Computed properties of MoInZn2 (P4/mmm)

MoInZn2 was derived from MoAgZn2 (P4/mmm) by replacing Ag by In.

We optimised the atoms and lattice with plane-wave r2SCAN in our DFT code, keeping the symmetry. For comparison we relaxed it with PBEsol (our DFT code).

Computing times, on virtual CPUs of a shared AMD EPYC server
Method | k-points | One run
r2SCAN (our DFT code) | 14×14×5 | 31 s on 1 CPU
r2SCAN (VASP) | 14×14×5 | not given
PBEsol (our DFT code) | 14×14×5 | 24 s on 1 CPU
r2SCAN+SOC (our DFT code) | 14×14×5 | 49 s on 1 CPU
mBEEF (VASP) | 14×14×5 | not given
HSE06 (our DFT code) | 11×11×4 | 31 s on 4 CPUs
HSE12s (our DFT code) | 11×11×4 | 36 s on 4 CPUs
One run is the wall time to compute the 4-atom cell from scratch, at fixed geometry with those k-points, plus any analysis of its bands, orbitals and charges, which differs between methods.

A machine-learned potential finds that this structure, once disturbed, distorts and gains at least 60 meV per atom. The plasma energy is the unscreened one, from the bands' slopes on the Fermi surface, which was sampled on a fine grid of its own, and not on the k-mesh. It is not the plasmon's energy, which is shifted by transitions between bands. Among metals that have been measured, Drude fits to optical data mostly come within 10% of such values for simple and noble metals. They are up to about 40% lower for transition metals and their compounds, and lower still for strongly correlated ones. The mean over directions is a root mean square. The product ρλ of resistivity and mean free path follows from the Fermi surface alone, which was sampled on a fine grid of its own, and not on the k-mesh. It assumes one mean free path λ for all electrons, and gives neither ρ nor λ by itself. The smaller it is, the less resistivity a thin film's or wire's surfaces add. As a guide to real films it is rough: among metals that have been measured, fits to resistivity against thickness match it for some, and are larger for most, at times tenfold. The mean over directions is a harmonic one, and can be far from the value in any one direction: here the values in the basal plane and along c differ by a factor of up to 1.6.

The crystal is tetragonal (P4/mmm). Its primitive cell in extended XYZ format, in Å:
4
Lattice="2.8057 0 0 0 2.8057 0 0 0 8.7354" pbc="T T T"
Zn 1.403 1.403 1.927
Zn 1.403 1.403 6.809
Mo 0 0 0
In 0 0 4.368

At 0 K, PBEsol finds it unstable against strain. In r2SCAN it is unstable against its elements.

Method | Formation energy (eV/atom) | Volume per atom (Å³) | Drude plasma energy (mean over directions), in eV | Resistivity times mean free path, ρλ (mean over directions), in 10⁻¹⁶ Ω m²
r2SCAN | 0.239 | 17.19 | 6.61 | 8.80
PBEsol | 0.239 | 16.83 | 6.82 | 8.11

It has no band gap in r2SCAN. It has none in HSE06 or HSE12s either.